Relaxed structures: WTiC2

In WTiC2, one Ti atom in 9 (3-fold site) was replaced by Mn, Nb or Ta. All runs used one cell of 36 atoms, in which the atoms and the lattice relaxed.

WTiC2 (P31m), relaxed in r2SCAN+rVV10:
{"group": "P31m", "cell": {"a": 5.181, "c": 5.773}, "sites": [["C", "3c", 0, 0.5858, 0.0008], ["C", "3c", 0, 0.6139, 0.4965], ["Ti", "1a", 0, 0, 0.0217], ["Ti", "2b", "1/3", "2/3", 0.7535], ["W", "1a", 0, 0, 0.4808], ["W", "2b", "1/3", "2/3", 0.2493]]}

WTiC2 (P31m), relaxed in HSE06:
{"group": "P31m", "cell": {"a": 5.16, "c": 5.772}, "sites": [["C", "3c", 0, 0.5855, 0.9998], ["C", "3c", 0, 0.6128, 0.4968], ["Ti", "1a", 0, 0, 0.0244], ["Ti", "2b", "1/3", "2/3", 0.7542], ["W", "1a", 0, 0, 0.4789], ["W", "2b", "1/3", "2/3", 0.2493]]}

Mn substituting for Ti (3-fold site) in WTiC2 (P31m), 1 in 9, relaxed in r2SCAN:
{"group": "R3m", "cell": {"a": 9.004, "c": 17.134}, "sites": [["C", "9b", 0.0647, 0.5323, 0.9992], ["C", "9b", 0.0706, 0.5353, 0.3359], ["C", "9b", 0.0764, 0.5382, 0.1657], ["C", "9b", 0.0805, 0.5402, 0.4964], ["C", "9b", 0.0821, 0.5411, 0.833], ["C", "9b", 0.0857, 0.5428, 0.6678], ["Mn", "3a", 0, 0, 0.9976], ["Ti", "3a", 0, 0, 0.3411], ["Ti", "3a", 0, 0, 0.6841], ["Ti", "18c", 0.0026, 0.3346, 0.584], ["W", "3a", 0, 0, 0.1456], ["W", "3a", 0, 0, 0.4934], ["W", "3a", 0, 0, 0.8482], ["W", "18c", 0.0017, 0.3343, 0.0821]]}

Mn substituting for Ti (3-fold site) in WTiC2 (P31m), 1 in 9, relaxed in PBEsol:
{"group": "R3m", "cell": {"a": 8.919, "c": 17.101}, "sites": [["C", "9b", 0.0622, 0.5311, 0.9991], ["C", "9b", 0.0668, 0.5334, 0.3355], ["C", "9b", 0.0742, 0.5371, 0.1657], ["C", "9b", 0.077, 0.5385, 0.4972], ["C", "9b", 0.0775, 0.5387, 0.833], ["C", "9b", 0.0852, 0.5426, 0.6681], ["Mn", "3a", 0, 0, 0.9975], ["Ti", "3a", 0, 0, 0.3406], ["Ti", "3a", 0, 0, 0.6765], ["Ti", "18c", 0.0025, 0.3349, 0.5838], ["W", "3a", 0, 0, 0.15], ["W", "3a", 0, 0, 0.4963], ["W", "3a", 0, 0, 0.8468], ["W", "18c", 0.0011, 0.3339, 0.0823]]}

Mn substituting for Ti (3-fold site) in WTiC2 (P31m), 1 in 9, relaxed in r2SCAN+rVV10:
{"group": "R3m", "cell": {"a": 8.98, "c": 17.118}, "sites": [["C", "9b", 0.0642, 0.5321, 0.9991], ["C", "9b", 0.0701, 0.535, 0.3357], ["C", "9b", 0.076, 0.538, 0.1658], ["C", "9b", 0.0798, 0.5399, 0.4965], ["C", "9b", 0.0812, 0.5406, 0.8332], ["C", "9b", 0.0855, 0.5428, 0.6678], ["Mn", "3a", 0, 0, 0.9976], ["Ti", "3a", 0, 0, 0.3408], ["Ti", "3a", 0, 0, 0.6831], ["Ti", "18c", 0.0026, 0.3347, 0.5839], ["W", "3a", 0, 0, 0.1465], ["W", "3a", 0, 0, 0.4937], ["W", "3a", 0, 0, 0.848], ["W", "18c", 0.0017, 0.3343, 0.0821]]}

Nb substituting for Ti (3-fold site) in WTiC2 (P31m), 1 in 9, relaxed in r2SCAN:
{"group": "R3m", "cell": {"a": 9.004, "c": 17.344}, "sites": [["C", "9b", 0.0567, 0.5283, 0.3338], ["C", "9b", 0.0582, 0.5291, 0.0002], ["C", "9b", 0.0597, 0.5298, 0.668], ["C", "9b", 0.0757, 0.5378, 0.4985], ["C", "9b", 0.0762, 0.5381, 0.8321], ["C", "9b", 0.0769, 0.5384, 0.1652], ["Nb", "3a", 0, 0, 0.0039], ["Ti", "3a", 0, 0, 0.3415], ["Ti", "3a", 0, 0, 0.6735], ["Ti", "18c", 0.0002, 0.3329, 0.251], ["W", "3a", 0, 0, 0.1604], ["W", "3a", 0, 0, 0.4942], ["W", "3a", 0, 0, 0.8285], ["W", "18c", 0.0002, 0.334, 0.0831]]}

Nb substituting for Ti (3-fold site) in WTiC2 (P31m), 1 in 9, relaxed in PBEsol:
{"group": "R3m", "cell": {"a": 8.914, "c": 17.318}, "sites": [["C", "9b", 0.0532, 0.5266, 0.3337], ["C", "9b", 0.0539, 0.5269, 0], ["C", "9b", 0.0567, 0.5283, 0.6677], ["C", "9b", 0.0732, 0.5366, 0.4987], ["C", "9b", 0.0739, 0.5369, 0.8324], ["C", "9b", 0.0741, 0.537, 0.1657], ["Nb", "3a", 0, 0, 0.0025], ["Ti", "3a", 0, 0, 0.3397], ["Ti", "3a", 0, 0, 0.6719], ["Ti", "18c", 0.0001, 0.3331, 0.2507], ["W", "3a", 0, 0, 0.1619], ["W", "3a", 0, 0, 0.495], ["W", "3a", 0, 0, 0.8304], ["W", "18c", 0.0003, 0.334, 0.0833]]}

Nb substituting for Ti (3-fold site) in WTiC2 (P31m), 1 in 9, relaxed in r2SCAN+rVV10:
{"group": "R3m", "cell": {"a": 8.979, "c": 17.33}, "sites": [["C", "9b", 0.0561, 0.5281, 0.3337], ["C", "9b", 0.0576, 0.5288, 0.0001], ["C", "9b", 0.0591, 0.5295, 0.6679], ["C", "9b", 0.0752, 0.5376, 0.4986], ["C", "9b", 0.0757, 0.5378, 0.8323], ["C", "9b", 0.0763, 0.5382, 0.1654], ["Nb", "3a", 0, 0, 0.0037], ["Ti", "3a", 0, 0, 0.3411], ["Ti", "3a", 0, 0, 0.6731], ["Ti", "18c", 0.0002, 0.3329, 0.2509], ["W", "3a", 0, 0, 0.1607], ["W", "3a", 0, 0, 0.4944], ["W", "3a", 0, 0, 0.8287], ["W", "18c", 0.0002, 0.334, 0.0831]]}

Nb substituting for Ti (3-fold site) in WTiC2 (P31m), 1 in 9, relaxed in HSE06:
{"group": "R3m", "cell": {"a": 8.935, "c": 17.343}, "sites": [["C", "9b", 0.0538, 0.5269, 0.3332], ["C", "9b", 0.0568, 0.5284, 0.9999], ["C", "9b", 0.059, 0.5295, 0.6678], ["C", "9b", 0.0742, 0.5371, 0.4989], ["C", "9b", 0.0747, 0.5374, 0.8326], ["C", "9b", 0.0756, 0.5378, 0.1654], ["Nb", "3a", 0, 0, 0.0047], ["Ti", "3a", 0, 0, 0.3416], ["Ti", "3a", 0, 0, 0.6736], ["Ti", "18c", 0.0003, 0.3329, 0.2511], ["W", "3a", 0, 0, 0.1603], ["W", "3a", 0, 0, 0.4941], ["W", "3a", 0, 0, 0.8271], ["W", "18c", 0.0001, 0.3337, 0.0832]]}

Ta substituting for Ti (3-fold site) in WTiC2 (P31m), 1 in 9, relaxed in r2SCAN:
{"group": "R3m", "cell": {"a": 9.006, "c": 17.338}, "sites": [["C", "9b", 0.0585, 0.5292, 0.334], ["C", "9b", 0.0589, 0.5295, 0.0002], ["C", "9b", 0.0611, 0.5305, 0.6675], ["C", "9b", 0.0758, 0.5379, 0.4983], ["C", "9b", 0.0761, 0.5381, 0.8322], ["C", "9b", 0.0768, 0.5384, 0.165], ["Ta", "3a", 0, 0, 0.0038], ["Ti", "3a", 0, 0, 0.3425], ["Ti", "3a", 0, 0, 0.6732], ["Ti", "18c", 0.0004, 0.3337, 0.9177], ["W", "3a", 0, 0, 0.1594], ["W", "3a", 0, 0, 0.4946], ["W", "3a", 0, 0, 0.8299], ["W", "18c", 0.0002, 0.333, 0.4164]]}

Ta substituting for Ti (3-fold site) in WTiC2 (P31m), 1 in 9, relaxed in PBEsol:
{"group": "R3m", "cell": {"a": 8.919, "c": 17.307}, "sites": [["C", "9b", 0.0546, 0.5273, 0.0001], ["C", "9b", 0.0552, 0.5276, 0.334], ["C", "9b", 0.0577, 0.5289, 0.6673], ["C", "9b", 0.0736, 0.5368, 0.4986], ["C", "9b", 0.0739, 0.5369, 0.8325], ["C", "9b", 0.0741, 0.5371, 0.1654], ["Ta", "3a", 0, 0, 0.0022], ["Ti", "3a", 0, 0, 0.3409], ["Ti", "3a", 0, 0, 0.6712], ["Ti", "18c", 0.0002, 0.3334, 0.9174], ["W", "3a", 0, 0, 0.1607], ["W", "3a", 0, 0, 0.4958], ["W", "3a", 0, 0, 0.8317], ["W", "18c", 0.0001, 0.333, 0.4166]]}

Ta substituting for Ti (3-fold site) in WTiC2 (P31m), 1 in 9, relaxed in r2SCAN+rVV10:
{"group": "R3m", "cell": {"a": 8.982, "c": 17.322}, "sites": [["C", "9b", 0.058, 0.529, 0.3339], ["C", "9b", 0.0584, 0.5292, 0.0001], ["C", "9b", 0.0606, 0.5303, 0.6674], ["C", "9b", 0.0753, 0.5377, 0.4984], ["C", "9b", 0.0757, 0.5378, 0.8324], ["C", "9b", 0.0763, 0.5382, 0.1651], ["Ta", "3a", 0, 0, 0.0036], ["Ti", "3a", 0, 0, 0.3422], ["Ti", "3a", 0, 0, 0.6728], ["Ti", "18c", 0.0004, 0.3337, 0.9177], ["W", "3a", 0, 0, 0.1596], ["W", "3a", 0, 0, 0.4948], ["W", "3a", 0, 0, 0.8301], ["W", "18c", 0.0002, 0.3331, 0.4164]]}

Ta substituting for Ti (3-fold site) in WTiC2 (P31m), 1 in 9, relaxed in HSE06:
{"group": "R3m", "cell": {"a": 8.943, "c": 17.326}, "sites": [["C", "9b", 0.0561, 0.5281, 0.3335], ["C", "9b", 0.0578, 0.5289, 0.9998], ["C", "9b", 0.0595, 0.5297, 0.6674], ["C", "9b", 0.0743, 0.5372, 0.4988], ["C", "9b", 0.0747, 0.5374, 0.8325], ["C", "9b", 0.0757, 0.5379, 0.1652], ["Ta", "3a", 0, 0, 0.0046], ["Ti", "3a", 0, 0, 0.3427], ["Ti", "3a", 0, 0, 0.6733], ["Ti", "18c", 0, 0.3329, 0.2512], ["W", "3a", 0, 0, 0.1596], ["W", "3a", 0, 0, 0.4943], ["W", "3a", 0, 0, 0.8279], ["W", "18c", 0.0001, 0.3337, 0.0832]]}
